Monoclinic Rb2LaBiTe4 from first principles

This crystal was built from Cs2LaBiSe4 (P2/m) by replacing Se by Te, then replacing Cs by Rb.

Method
Our DFT code relaxed the cell in r2SCAN, with our DFT code's soft PAW datasets, plane waves to 500 eV, Gaussian smearing of 0.02 eV. That geometry also served for the hybrid HSE06 (our DFT code). A copy was also relaxed with PBEsol (our DFT code).

Computing times, on virtual CPUs of a shared AMD EPYC server
Method | k-points | One run
r2SCAN (our DFT code) | 3×6×3 | 58 s on 1 CPU
PBEsol (our DFT code) | 3×6×3 | 48 s on 1 CPU
r2SCAN+D4 (our DFT code) | 3×6×3 | 55 s on 1 CPU
mTASK (VASP) | 3×6×3 | not given
HISS (our DFT code) | 2×3×2 | 67 s on 1 CPU
HSE06 (our DFT code) | 2×3×2 | 54 s on 1 CPU
One run is the wall time to compute the 8-atom cell from scratch, at fixed geometry with those k-points, plus any analysis of its bands, orbitals and charges, which differs between methods.

Spin-orbit coupling is left out of the properties listed below, though the crystal holds Bi and Te.

Structure
The crystal is monoclinic (P2/m). Its primitive cell in POSCAR format:
Rb2LaBiTe4
1.0
8.1106 0 0.0063
0 4.6785 0
-2.7115 0 8.5127
Te Rb La Bi
4 2 1 1
Direct
0.2412 0 0.707
0.7588 0 0.293
0.2708 0.5 0.2957
0.7292 0.5 0.7044
0 0 0
0.5 0.5 0
0 0.5 0.5
0.5 0 0.5

Rb has 6 Te at 3.66 to 3.71 Å; La has 6 Te at 3.24 to 3.25 Å; Bi has 6 Te at 3.19 Å.

Properties
Property | Method and value
Band gap (eV) | r2SCAN gives 1.78, HSE06 gives 2.08, PBEsol gives 1.42
Formation energy (eV/atom) | r2SCAN gives −1.239, PBEsol gives −1.013
Volume per atom (Å³) | r2SCAN gives 40.39, PBEsol gives 38.75
Mean static permittivity | PBEsol gives 20.6
Bulk modulus (GPa) | PBEsol gives 27
Harmonic-mean hole mass (m_e) | r2SCAN gives 0.63, PBEsol gives 0.55

In r2SCAN the gap is indirect; the valence edge is mainly Te p. PBEsol in the program GPAW has no result, as it didn't converge within the allowed steps.

Stability
At 0 K, r2SCAN finds no imaginary vibration at the zone centre.